Relaxed structures: SiGe

One point defect at a time was put into SiGe: Si vacancy (site 5 of 5); Si-on-Ge antisite (site 1 of 5); Si-on-Ge antisite (site 3 of 5). The perfect cell has 30 atoms. Its lattice was held, and the atoms relaxed.

A neutral Si vacancy (site 5 of 5) in SiGe (Cm), 30-atom cell, relaxed in PBE (GPAW):
29
Lattice="-6.5838 -5.9543 0.0001 -6.5838 5.9543 0.0001 4.7884 0 -8.4541" pbc="T T T"
Ge 0.617 -1.974 -8.042
Ge -5.691 0 -7.955
Ge 0.617 1.974 -8.042
Si -3.568 -3.977 -7.597
Si -3.568 3.977 -7.597
Si -3.094 -1.925 -6.509
Si -3.094 1.925 -6.509
Si 3.588 0 -6.384
Ge -0.711 -1.971 -5.913
Ge -7.182 0 -5.888
Ge -0.711 1.971 -5.913
Si -6.646 -1.982 -4.595
Si -0.052 0 -4.641
Si -6.646 1.982 -4.595
Ge -4.222 -1.984 -4.341
Ge 2.377 0 -4.27
Ge -4.222 1.984 -4.341
Ge -3.606 0 -2.97
Ge -3.547 -3.956 -2.947
Ge -3.547 3.956 -2.947
Si -1.179 0 -2.555
Si -7.741 -1.968 -2.485
Si -7.741 1.968 -2.485
Ge -7.138 -4.001 -1.254
Ge -7.138 4.001 -1.254
Ge -7.274 0 -1.071
Si -4.706 -4.008 -0.806
Si -4.83 0 -0.844
Si -4.706 4.008 -0.806

A neutral Si-on-Ge antisite (site 1 of 5) in SiGe (Cm), 30-atom cell, relaxed in PBE (GPAW):
30
Lattice="-6.5838 -5.9543 0.0001 -6.5838 5.9543 0.0001 4.7884 0 -8.4541" pbc="T T T"
Ge 0.628 -1.98 -8.032
Ge -5.984 0 -7.997
Ge 0.628 1.98 -8.032
Si -3.558 -3.972 -7.596
Si -3.579 0 -7.589
Si -3.558 3.972 -7.596
Si -3.02 -1.985 -6.382
Si 3.609 0 -6.38
Si -3.02 1.985 -6.382
Ge -0.639 -1.992 -5.883
Si -7.223 0 -5.883
Ge -0.639 1.992 -5.883
Si -6.636 -1.949 -4.639
Si -0.032 0 -4.619
Si -6.636 1.949 -4.639
Ge -4.228 -1.981 -4.27
Ge 2.375 0 -4.276
Ge -4.228 1.981 -4.27
Ge -3.575 -3.97 -2.945
Ge -3.564 0 -2.948
Ge -3.575 3.97 -2.945
Si -7.76 -1.98 -2.553
Si -7.76 1.98 -2.553
Si -1.165 0 -2.541
Ge -7.157 -3.963 -1.272
Ge -7.173 0 -1.265
Ge -7.157 3.963 -1.272
Si -4.767 -3.971 -0.831
Si -4.773 0 -0.844
Si -4.767 3.971 -0.831

A neutral Si-on-Ge antisite (site 3 of 5) in SiGe (Cm), 30-atom cell, relaxed in PBE (GPAW):
30
Lattice="-6.5838 -5.9543 0.0001 -6.5838 5.9543 0.0001 4.7884 0 -8.4541" pbc="T T T"
Ge 0.626 -1.978 -8.041
Ge -5.957 -0.006 -8.041
Ge 0.611 1.985 -8.033
Si -3.573 -3.97 -7.597
Si -3.567 0.001 -7.584
Si -3.567 3.968 -7.584
Si -3.015 -1.99 -6.381
Si 3.568 0.005 -6.381
Si -3.044 1.985 -6.345
Ge -0.63 -1.988 -5.883
Ge -7.213 0.003 -5.883
Ge -0.65 1.985 -5.875
Si -6.623 -1.984 -4.614
Si -0.039 -0.001 -4.614
Si -6.577 1.985 -4.613
Ge -4.218 -1.979 -4.269
Ge 2.366 -0.005 -4.269
Si -4.218 1.985 -4.271
Ge -3.559 -3.97 -2.951
Ge -3.579 0.034 -2.971
Ge -3.579 3.935 -2.971
Si -7.765 -1.988 -2.542
Si -1.181 0.003 -2.542
Si -7.744 1.985 -2.548
Ge -7.159 -3.97 -1.267
Ge -7.169 0.001 -1.263
Ge -7.169 3.969 -1.263
Si -4.772 0.004 -0.854
Si -4.772 3.965 -0.854
Si -4.761 -3.97 -0.843
